Trigonal Mn17Ag3Sn3Sb3 from first principles

The starting structure is that of Li17Ag3Sn6 (P31m), with Li replaced by Mn, and the Sn on one of its sites replaced by Sb.

VASP relaxed the atoms and the lattice in PBE, with PBE PAW potentials (Mn_pv, Ag, Sn_d, Sb), a 520 eV cutoff, Gaussian smearing of 0.1 eV and 4×4×3 k-points along the computed cell's own vectors. The spins are collinear and spin–orbit coupling is left out, so no moment has an orbital part. An atom's moment is the part within a sphere round it, so the atoms' moments needn't add up to the cell's. In a test, such moments on V to Ni lay typically 0.2 to 0.4 μB from measured ordered moments.

Computing times, on virtual CPUs of a shared server
Method | k-points | Work | Runs | Total CPU time
PBE (VASP) | 4×4×3 | 1 cell of 26 atoms, relaxed | 5 | 7.7 h
A total includes any relaxation, mostly from another method's geometry, and further runs for band edges, spin states, other properties or references, whose cells and meshes can differ.

The atoms moved far, or the cell changed much in shape, as it relaxed. So its bonds may not be those of the starting structure. The PBE formation energy is against the pure elements, each relaxed by the same method, and has no fitted corrections. In a test on known compounds, such values lay typically 0.05 eV per atom from measured enthalpies, and over 0.18 in one case of ten.

Property | Method and value
Net spin moment of the 26-atom cell | PBE gives 47.93 μB
Formation energy | PBE gives 0.278 eV/atom
Volume | PBE gives 15.76 Å³ per atom

In PBE the state given has parallel spins, and no gap or one of under 0.1 eV. Its spins started with sizes of 4 μB on Mn. The crystal was relaxed from a start with parallel spins. No other order was tried, so the true one is left open. The relaxation kept the symmetry of the atoms and their starting spins. Any distortions of under 0.02 Å were then averaged out.

As the formation energy is positive, the crystal is unstable against its elements in this method.

The crystal is trigonal, P31m (No. 157), with a = 7.626 Å, c = 8.135 Å. These and the sites are of the conventional cell, and the computed one has 26 atoms.

Element | Site | Position | Spin moment in PBE (μB)
Mn | 3c | 0, 0.3201, 0.4059 | 2.96
Mn | 3c | 0, 0.7883, 0.9101 | 3.27
Mn | 3c | 0, 0.6508, 0.2646 | 3.00
Mn | 2b | 1/3, 2/3, 0.4733 | 2.44
Mn | 3c | 0, 0.3326, 0.7233 | 3.05
Mn | 2b | 1/3, 2/3, 0.1866 | 1.31
Mn | 1a | 0, 0, 0.6269 | 2.94
Ag | 1a | 0, 0, 0.2204 | 0.05
Ag | 2b | 1/3, 2/3, 0.8380 | 0.02
Sn | 3c | 0, 0.6579, 0.5914 | −0.15
Sb | 3c | 0, 0.3598, 0.0698 | −0.07